Orthorhombic CaCdSSe from first principles

CaCdSSe was built from MgZnSSe (Pmm2; itself made from ZnS by substitution) by replacing Zn by Cd, then replacing Mg by Ca.

How was it computed?
PBE: plane-wave DFT (VASP), gave the structure
HSE06: hybrid DFT (VASP), at the PBE geometry
PET-OMat-S: machine-learned potential, relaxed for itself
LDA: plane-wave DFT (GPAW), relaxed for itself

Computing times, on virtual CPUs of a shared server
Method | k-points | One run
PBE (VASP) | 6×6×5 | not given
LDA (GPAW) | 6×6×5 | 56 s on 2 CPUs
mBJ (VASP) | 6×6×5 | not given
HSE06 (VASP) | 4×4×3 | not given
PET-OMat-S | n/a | under 1 s on 1 CPU
One run is the wall time to compute the 4-atom cell from scratch, at fixed geometry with those k-points, plus any analysis of its bands, orbitals and charges, which differs between methods.

The formation energy's elemental references include the S8 molecule.

Where are the atoms?
The crystal is orthorhombic (Pmm2). Its primitive cell in fractional coordinates:
a, b, c = 4.395, 4.483, 6.22 Å; α, β, γ = 90°, 90°, 90°
Ca 0.5 0.5 0.4832
S 0.5 0 0.2369
Cd 0 0 0.0098
Se 0 0.5 0.7701

Ca has 2 S at 2.71 and 2 Se at 2.83 Å; Cd has 2 S at 2.61 and 2 Se at 2.69 Å.

What does the calculation predict?
Property | Method and value
Band gap (eV) | PBE gives 1.70, HSE06 gives 2.68, LDA gives 1.59
Formation energy (eV/atom) | PBE gives −1.203, PET-OMat-S gives −1.211, LDA gives −1.207
Volume per atom (Å³) | PBE gives 30.64, PET-OMat-S gives 30.71, LDA gives 28.14
Mean static permittivity | PBE gives 8.4
Bulk modulus (GPa) | PBE gives 41, PET-OMat-S gives 41
Harmonic-mean electron mass (m_e) | PBE gives 0.232, LDA gives 0.215
Harmonic-mean hole mass (m_e) | PBE gives 2.15, LDA gives 1.71
Mean electronic permittivity | PBE gives 4.98
Shear modulus (GPa) | PBE gives 8, PET-OMat-S gives 8

In PBE the gap is indirect; the valence edge is mainly Se p and S p.

What is known of its stability?
At 0 K, PBE finds no imaginary vibration at the zone centre.